Relaxed structures: TiTa4

In TiTa4, one Ti atom in 7 was replaced by Nb or Hf. All runs used one cell of 35 atoms, in which the atoms and the lattice relaxed.

TiTa4 (R-3m), relaxed in r2SCAN:
{"group": "R-3m", "cell": {"a": 4.667, "c": 14.199}, "sites": [["Ta", "6c", 0, 0, 0.2019], ["Ta", "6c", 0, 0, 0.3992], ["Ti", "3a", 0, 0, 0]]}

TiTa4 (R-3m), relaxed in HSE06:
{"group": "R-3m", "cell": {"a": 4.666, "c": 14.254}, "sites": [["Ta", "6c", 0, 0, 0.2022], ["Ta", "6c", 0, 0, 0.398], ["Ti", "3a", 0, 0, 0]]}

Nb substituting for Ti in TiTa4 (R-3m), 1 in 7, relaxed in r2SCAN:
{"group": "R-3", "cell": {"a": 12.34, "c": 14.24}, "sites": [["Nb", "3a", 0, 0, 0], ["Ta", "6c", 0, 0, 0.2002], ["Ta", "6c", 0, 0, 0.3989], ["Ta", "18f", 0.0465, 0.8094, 0.4645], ["Ta", "18f", 0.0471, 0.811, 0.0659], ["Ta", "18f", 0.048, 0.8071, 0.867], ["Ta", "18f", 0.0484, 0.8112, 0.2671], ["Ti", "18f", 0.0487, 0.8091, 0.6657]]}

Nb substituting for Ti in TiTa4 (R-3m), 1 in 7, relaxed in PBEsol:
{"group": "R-3", "cell": {"a": 12.242, "c": 14.124}, "sites": [["Nb", "3a", 0, 0, 0], ["Ta", "6c", 0, 0, 0.2005], ["Ta", "6c", 0, 0, 0.399], ["Ta", "18f", 0.0465, 0.2372, 0.4646], ["Ta", "18f", 0.0474, 0.2366, 0.0659], ["Ta", "18f", 0.0482, 0.2408, 0.8668], ["Ta", "18f", 0.0486, 0.2376, 0.2671], ["Ti", "18f", 0.0484, 0.239, 0.6658]]}

Nb substituting for Ti in TiTa4 (R-3m), 1 in 7, relaxed in HSE06:
{"group": "R-3", "cell": {"a": 12.35, "c": 14.269}, "sites": [["Nb", "3a", 0, 0, 0], ["Ta", "6c", 0, 0, 0.1987], ["Ta", "6c", 0, 0, 0.3966], ["Ta", "18f", 0.0461, 0.8094, 0.4641], ["Ta", "18f", 0.0463, 0.8112, 0.0654], ["Ta", "18f", 0.0479, 0.8056, 0.8676], ["Ta", "18f", 0.0483, 0.8123, 0.2685], ["Ti", "18f", 0.0499, 0.8083, 0.6647]]}

Hf substituting for Ti in TiTa4 (R-3m), 1 in 7, relaxed in r2SCAN:
{"group": "R-3", "cell": {"a": 12.384, "c": 14.224}, "sites": [["Hf", "3a", 0, 0, 0], ["Ta", "6c", 0, 0, 0.2055], ["Ta", "6c", 0, 0, 0.4003], ["Ta", "18f", 0.0472, 0.8091, 0.268], ["Ta", "18f", 0.0475, 0.8092, 0.8683], ["Ta", "18f", 0.0481, 0.8056, 0.0676], ["Ta", "18f", 0.0487, 0.8104, 0.4653], ["Ti", "18f", 0.0475, 0.8097, 0.6668]]}

Hf substituting for Ti in TiTa4 (R-3m), 1 in 7, relaxed in PBEsol:
{"group": "R-3", "cell": {"a": 12.28, "c": 14.114}, "sites": [["Hf", "3a", 0, 0, 0], ["Ta", "6c", 0, 0, 0.2052], ["Ta", "6c", 0, 0, 0.4001], ["Ta", "18f", 0.0472, 0.8092, 0.2678], ["Ta", "18f", 0.0475, 0.8091, 0.8682], ["Ta", "18f", 0.0482, 0.8058, 0.0674], ["Ta", "18f", 0.0486, 0.8104, 0.4653], ["Ti", "18f", 0.0475, 0.8096, 0.6668]]}

Hf substituting for Ti in TiTa4 (R-3m), 1 in 7, relaxed in HSE06:
{"group": "R-3", "cell": {"a": 12.385, "c": 14.276}, "sites": [["Hf", "3a", 0, 0, 0], ["Ta", "6c", 0, 0, 0.2064], ["Ta", "6c", 0, 0, 0.3997], ["Ta", "18f", 0.0464, 0.2381, 0.2695], ["Ta", "18f", 0.0478, 0.2386, 0.8687], ["Ta", "18f", 0.0479, 0.2433, 0.0668], ["Ta", "18f", 0.0492, 0.2385, 0.4651], ["Ti", "18f", 0.0473, 0.2376, 0.6673]]}
